Relaxed structures: BeHgS2

The crystal structure of BeHgS2 was changed from P-4m2 to Pmn21 or I-42d. The composition was held, and the atoms and the lattice relaxed within each structure's symmetry.

BeHgS2 (Pmn21), relaxed in LDA (GPAW):
{"group": "Pmn2_1", "cell": {"a": 3.649, "b": 7.592, "c": 5.305}, "sites": [["Be", "2a", 0, 0.6084, 0.9911], ["Hg", "2a", 0, 0.1522, 0.0028], ["S", "2a", 0, 0.4154, 0.2768], ["S", "2a", 0, 0.847, 0.1748]]}

BeHgS2 (I-42d), relaxed in LDA (GPAW):
{"group": "I-42d", "cell": {"a": 5.382, "c": 10.131}, "sites": [["Be", "4b", 0, 0, 0.5], ["Hg", "4a", 0, 0, 0], ["S", "8d", 0.1825, 0.75, 0.625]]}
